Relaxed structures: Co2RhNi2Al5

In Co2RhNi2Al5, a fraction x of the Ni atoms was replaced by Ag. Every composition used one cell of 10 atoms with 2 of these sites, and the atoms and the lattice relaxed.

Co2RhNiAgAl5 (Amm2), relaxed in PBEsol (VASP):
{"group": "Amm2", "cell": {"a": 2.901, "b": 4.168, "c": 20.915}, "sites": [["Ag", "2a", 0, 0, 0.0024], ["Al", "2b", 0.5, 0, 0.1122], ["Al", "2b", 0.5, 0, 0.2988], ["Al", "2b", 0.5, 0, 0.4935], ["Al", "2b", 0.5, 0, 0.7042], ["Al", "2b", 0.5, 0, 0.8905], ["Co", "2a", 0, 0, 0.2048], ["Co", "2a", 0, 0, 0.7975], ["Ni", "2a", 0, 0, 0.3944], ["Rh", "2a", 0, 0, 0.6018]]}

Co2RhAg2Al5 (Amm2), unstable to distortion according to a learned potential, relaxed in PBEsol (VASP) (doubtful: a reported test of magnetic order or of stability may not show what is said of it):
{"group": "Amm2", "cell": {"a": 2.791, "b": 4.173, "c": 24.03}, "sites": [["Ag", "2a", 0, 0, 0.4087], ["Ag", "2a", 0, 0, 0.984], ["Al", "2b", 0.5, 0, 0.1173], ["Al", "2b", 0.5, 0, 0.2866], ["Al", "2b", 0.5, 0, 0.527], ["Al", "2b", 0.5, 0, 0.7039], ["Al", "2b", 0.5, 0, 0.8683], ["Co", "2a", 0, 0, 0.2029], ["Co", "2a", 0, 0, 0.7856], ["Rh", "2a", 0, 0, 0.6158]]}
